Relaxed structures: Pt2SSe3

In Pt2SSe3, every Pt atom was replaced by Zr, Mo, Sn or Hf. Each began in the structure of Pt2SSe3, and the atoms and the lattice relaxed within its symmetry.

Pt2SSe3 (P3m1), relaxed in rev-vdW-DF2 (VASP):
{"group": "P3m1", "cell": {"a": 3.734, "c": 9.887}, "sites": [["Pt", "1a", 0, 0, 0.005], ["Pt", "1a", 0, 0, 0.4907], ["S", "1b", "1/3", "2/3", 0.372], ["Se", "1b", "1/3", "2/3", 0.8717], ["Se", "1c", "2/3", "1/3", 0.1383], ["Se", "1c", "2/3", "1/3", 0.6223]]}

Zr2SSe3 (P3m1), relaxed in rev-vdW-DF2 (VASP):
{"group": "P3m1", "cell": {"a": 3.738, "c": 12.115}, "sites": [["S", "1b", "1/3", "2/3", 0.3765], ["Se", "1b", "1/3", "2/3", 0.8693], ["Se", "1c", "2/3", "1/3", 0.1346], ["Se", "1c", "2/3", "1/3", 0.6264], ["Zr", "1a", 0, 0, 0.0019], ["Zr", "1a", 0, 0, 0.4913]]}

Mo2SSe3 (P3m1), unstable to distortion according to a learned potential, relaxed in rev-vdW-DF2 (VASP):
{"group": "P3m1", "cell": {"a": 3.258, "c": 12.786}, "sites": [["Mo", "1a", 0, 0, 0.0058], ["Mo", "1a", 0, 0, 0.4881], ["S", "1b", "1/3", "2/3", 0.369], ["Se", "1b", "1/3", "2/3", 0.8706], ["Se", "1c", "2/3", "1/3", 0.1409], ["Se", "1c", "2/3", "1/3", 0.6256]]}

Sn2SSe3 (P3m1), relaxed in rev-vdW-DF2 (VASP):
{"group": "P3m1", "cell": {"a": 3.819, "c": 12.102}, "sites": [["S", "1b", "1/3", "2/3", 0.3726], ["Se", "1b", "1/3", "2/3", 0.8702], ["Se", "1c", "2/3", "1/3", 0.1363], ["Se", "1c", "2/3", "1/3", 0.6249], ["Sn", "1a", 0, 0, 0.0035], ["Sn", "1a", 0, 0, 0.4925]]}

Hf2SSe3 (P3m1), relaxed in rev-vdW-DF2 (VASP):
{"group": "P3m1", "cell": {"a": 3.704, "c": 12.175}, "sites": [["Hf", "1a", 0, 0, 0.002], ["Hf", "1a", 0, 0, 0.4916], ["S", "1b", "1/3", "2/3", 0.3779], ["Se", "1b", "1/3", "2/3", 0.8711], ["Se", "1c", "2/3", "1/3", 0.1329], ["Se", "1c", "2/3", "1/3", 0.6246]]}

Sn2SSe3 (P3m1), held on the lattice of Pt2SSe3, relaxed in rev-vdW-DF2 (VASP):
{"group": "P3m1", "cell": {"a": 3.734, "c": 9.887}, "sites": [["S", "1b", "1/3", "2/3", 0.3492], ["Se", "1b", "1/3", "2/3", 0.8479], ["Se", "1c", "2/3", "1/3", 0.1612], ["Se", "1c", "2/3", "1/3", 0.6464], ["Sn", "1a", 0, 0, 0.0053], ["Sn", "1a", 0, 0, 0.4901]]}
